Monoclinic NaCu7O4 from first principles

This crystal was built from AgCu7O4 (P2/m; itself made from Cu2O by substitution) by replacing Ag by Na.

The geometry is from PBEsol (VASP, 520 eV cutoff) under symmetry constraints. Single-point runs followed with the hybrid B3LYP (VASP) and r2SCAN (VASP). Values from the machine-learned potential MACE-MPA-0+D3(BJ) follow a separate relaxation.

Computing times, on virtual CPUs of a shared server
Method | k-points | One run
PBEsol (VASP) | 6×4×4 | 6.9 min on 1 CPU
r2SCAN (VASP) | 6×4×4 | 8.5 min on 4 CPUs
B3LYP (VASP) | 3×3×2 | 5.7 min on 4 CPUs
MACE-MPA-0+D3(BJ) | n/a | under 1 s on 1 CPU
One run is the wall time to compute the 12-atom cell from scratch, at fixed geometry with those k-points, plus any analysis of its bands, orbitals and charges, which differs between methods.

The crystal is monoclinic (P2/m). Its primitive cell in POSCAR format:
NaCu7O4
1.0
3.9774 0 -0.2876
0 6.1933 0
-0.3515 0 6.5061
O Cu Na
4 7 1
Direct
0.2196 0 0.2635
0.7804 0 0.7365
0.2964 0.5 0.74
0.7036 0.5 0.26
0 0 0.5
0.4825 0.2463 0.2902
0.4825 0.7537 0.2902
0 0 0
0.5175 0.7537 0.7098
0.5175 0.2463 0.7098
0 0.5 0.5
0 0.5 0

Property | Method and value
Band gap (eV) | PBEsol gives 0.72, B3LYP gives 2.62, r2SCAN gives 0.97
Formation energy (eV/atom) | PBEsol gives −0.524, MACE-MPA-0+D3(BJ) gives −0.534
Volume per atom (Å³) | PBEsol gives 13.30, MACE-MPA-0+D3(BJ) gives 13.42
Harmonic-mean electron mass (m_e) | PBEsol gives 1.878
Harmonic-mean hole mass (m_e) | PBEsol gives 0.82

In PBEsol the gap is direct; the valence edge is mainly Cu d. Local-orbital WC in the program SIESTA has no result, as it relaxes the crystal to another structure.

At 0 K, MACE-MPA-0+D3(BJ) finds it unstable against strain.